Relaxed structures: InP

In InP, one P atom in 16 was replaced by N, Cl or Sb. All runs used one cell of 32 atoms, in which the atoms and the lattice relaxed.

InP (Fm-3m), relaxed in HSEsol:
{"group": "Fm-3m", "cell": {"a": 5.43}, "sites": [["In", "4a", 0, 0, 0], ["P", "4b", 0, 0, 0.5]]}

N substituting for P in InP (Fm-3m), 1 in 16, relaxed in r2SCAN:
32
Lattice="-5.4264 5.4843 5.4843 -5.456 5.4496 -5.4792 -5.4855 -5.5139 -5.5139" pbc="T T T"
In -8.223 -0.278 -8.246
P -10.936 0.061 -8.234
In -8.145 2.737 -5.69
P -8.192 0.04 -5.624
P -10.978 2.717 -5.615
In -8.199 -2.785 -5.468
In -10.912 -0.021 -5.496
In -5.456 -0.009 -5.478
P -5.48 -2.747 -5.396
P -5.388 2.739 -5.41
P -8.195 2.706 -2.906
In -4.836 -2.787 -2.794
In -8.177 -0.105 -2.789
P -2.739 2.581 -2.751
In -10.919 2.696 -2.822
In -5.463 2.665 -2.761
In -8.17 5.503 -2.758
P -5.522 -0.128 -2.74
P -10.844 0.047 -2.748
P -10.918 5.407 -2.728
N -2.617 -2.436 -2.443
In -8.193 2.725 -0.25
In -8.148 8.182 -0.077
In -10.899 -0.012 -0.02
In -5.439 0 -0.007
P -2.73 0.005 -0.002
P -5.462 2.759 -0.05
P -8.163 0.119 0.111
P -8.162 5.346 0.067
In -5.871 2.687 2.68
P -3.203 2.74 2.732
In -8.115 5.28 2.764

N substituting for P in InP (Fm-3m), 1 in 16, relaxed in PBEsol:
32
Lattice="-5.3964 5.4431 5.4431 -5.4267 5.4054 -5.4357 -5.457 -5.4734 -5.4734" pbc="T T T"
In -8.175 -0.26 -8.181
P -10.87 0.035 -8.167
P -8.139 0.023 -5.564
P -10.907 2.696 -5.571
In -8.116 2.714 -5.64
In -13.555 2.659 -5.547
In -8.152 -2.75 -5.431
P -5.443 -2.724 -5.378
In -10.846 -0.021 -5.446
P -8.158 2.672 -2.9
In -4.832 -2.772 -2.779
In -8.128 -0.104 -2.753
In -10.87 2.669 -2.787
P -5.48 -0.128 -2.717
P -10.794 0.018 -2.732
In -5.443 2.656 -2.743
P -10.863 5.37 -2.709
In -8.122 5.455 -2.719
N -2.622 -2.423 -2.43
In -8.144 2.705 -0.23
In -10.836 -0.014 -0.021
In -5.398 0.005 -0.003
P -2.7 0.021 0.014
P -5.436 2.734 -0.042
In -10.816 5.44 0.009
P -10.763 8.154 0.049
P -8.116 0.099 0.091
P -8.109 5.322 0.054
In -5.852 2.671 2.664
P -3.189 2.715 2.708
In -8.085 5.246 2.745
P -8.127 7.986 2.703

N substituting for P in InP (Fm-3m), 1 in 16, relaxed in HSEsol:
32
Lattice="-5.3681 5.4264 5.4264 -5.3998 5.3898 -5.4215 -5.4315 -5.4581 -5.4581" pbc="T T T"
In -8.156 -0.301 -8.151
P -10.87 0.072 -8.154
P -8.106 0.07 -5.609
P -10.889 2.68 -5.569
In -8.041 2.707 -5.642
In -10.796 -0.016 -5.431
In -5.397 -0.002 -5.413
P -5.47 -2.726 -5.325
P -5.316 2.723 -5.323
P -8.11 2.642 -2.882
In -4.775 -2.762 -2.769
In -8.096 -0.114 -2.768
In -10.81 2.673 -2.802
P -5.489 -0.14 -2.717
P -10.716 0.074 -2.705
In -5.41 2.627 -2.724
P -10.739 5.333 -2.679
In -8.081 5.459 -2.738
N -2.585 -2.417 -2.424
In -8.124 2.704 -0.272
P -5.339 2.75 -0.064
In -8.065 8.087 -0.085
In -10.774 -0.015 -0.022
In -5.382 -0.004 -0.011
P -2.722 -0.019 -0.027
In -2.681 2.69 0.062
P -8.075 5.246 0.099
P -8.047 0.177 0.17
In -5.845 2.622 2.615
P -3.231 2.73 2.723
In -8.009 5.213 2.737
P -8.078 7.973 2.672

N substituting for P in InP (Fm-3m), 1 in 16, relaxed in HSE06:
32
Lattice="-5.3791 5.4983 5.4983 -5.4377 5.4707 -5.5294 -5.4963 -5.557 -5.557" pbc="T T T"
In -8.314 -0.383 -8.268
P -11.011 0.119 -8.335
P -8.187 0.134 -5.754
In -8.011 2.749 -5.793
P -11.007 2.669 -5.703
In -10.898 -0.042 -5.562
In -5.461 -0.026 -5.52
P -5.573 -2.798 -5.359
P -5.364 2.819 -5.325
In -10.876 2.728 -2.966
In -8.186 -0.13 -2.912
P -8.146 2.626 -2.928
In -8.12 5.589 -2.868
In -4.78 -2.812 -2.82
P -5.569 -0.166 -2.809
In -5.438 2.571 -2.75
P -10.802 0.153 -2.718
P -10.712 5.378 -2.671
N -2.567 -2.46 -2.467
In -8.255 2.767 -0.363
In -5.476 -0.087 -0.095
P -2.881 -0.061 -0.068
P -5.274 2.866 -0.1
In -8.128 8.123 -0.109
In -10.763 -0.039 -0.046
In -2.682 2.669 0.111
P -8.129 5.281 0.154
P -8.037 0.291 0.284
In -5.897 2.512 2.505
P -8.088 8.107 2.647
P -3.297 2.814 2.807
In -7.953 5.243 2.769

Cl substituting for P in InP (Fm-3m), 1 in 16, relaxed in r2SCAN:
{"group": "Im-3m", "cell": {"a": 11.03}, "sites": [["Cl", "2a", 0, 0, 0], ["In", "8c", 0.25, 0.25, 0.25], ["In", "12d", 0, 0.25, 0.5], ["In", "12e", 0, 0, 0.2622], ["P", "6b", 0, 0, 0.5], ["P", "24h", 0, 0.2465, 0.2465]]}

Cl substituting for P in InP (Fm-3m), 1 in 16, relaxed in PBEsol:
{"group": "Im-3m", "cell": {"a": 10.958}, "sites": [["Cl", "2a", 0, 0, 0], ["In", "8c", 0.25, 0.25, 0.25], ["In", "12d", 0, 0.25, 0.5], ["In", "12e", 0, 0, 0.2612], ["P", "6b", 0, 0, 0.5], ["P", "24h", 0, 0.2465, 0.2465]]}

Cl substituting for P in InP (Fm-3m), 1 in 16, relaxed in HSEsol:
{"group": "Im-3m", "cell": {"a": 10.9}, "sites": [["Cl", "2a", 0, 0, 0], ["In", "8c", 0.25, 0.25, 0.25], ["In", "12d", 0, 0.25, 0.5], ["In", "12e", 0, 0, 0.2618], ["P", "6b", 0, 0, 0.5], ["P", "24h", 0, 0.2465, 0.2465]]}

Cl substituting for P in InP (Fm-3m), 1 in 16, relaxed in HSE06:
{"group": "Im-3m", "cell": {"a": 10.998}, "sites": [["Cl", "2a", 0, 0, 0], ["In", "8c", 0.25, 0.25, 0.25], ["In", "12d", 0, 0.25, 0.5], ["In", "12e", 0, 0, 0.2624], ["P", "6b", 0, 0, 0.5], ["P", "24h", 0, 0.2464, 0.2464]]}

Sb substituting for P in InP (Fm-3m), 1 in 16, relaxed in r2SCAN:
{"group": "Im-3m", "cell": {"a": 11.068}, "sites": [["In", "8c", 0.25, 0.25, 0.25], ["In", "12d", 0, 0.25, 0.5], ["In", "12e", 0, 0, 0.2633], ["P", "6b", 0, 0, 0.5], ["P", "24h", 0, 0.2512, 0.2512], ["Sb", "2a", 0, 0, 0]]}

Sb substituting for P in InP (Fm-3m), 1 in 16, relaxed in PBEsol:
{"group": "Im-3m", "cell": {"a": 10.997}, "sites": [["In", "8c", 0.25, 0.25, 0.25], ["In", "12d", 0, 0.25, 0.5], ["In", "12e", 0, 0, 0.2635], ["P", "6b", 0, 0, 0.5], ["P", "24h", 0, 0.2509, 0.2509], ["Sb", "2a", 0, 0, 0]]}

Sb substituting for P in InP (Fm-3m), 1 in 16, relaxed in HSEsol:
{"group": "Im-3m", "cell": {"a": 10.938}, "sites": [["In", "8c", 0.25, 0.25, 0.25], ["In", "12d", 0, 0.25, 0.5], ["In", "12e", 0, 0, 0.2634], ["P", "6b", 0, 0, 0.5], ["P", "24h", 0, 0.2509, 0.2509], ["Sb", "2a", 0, 0, 0]]}

Sb substituting for P in InP (Fm-3m), 1 in 16, relaxed in HSE06:
{"group": "Im-3m", "cell": {"a": 11.035}, "sites": [["In", "8c", 0.25, 0.25, 0.25], ["In", "12d", 0, 0.25, 0.5], ["In", "12e", 0, 0, 0.2636], ["P", "6b", 0, 0, 0.5], ["P", "24h", 0, 0.2511, 0.2511], ["Sb", "2a", 0, 0, 0]]}
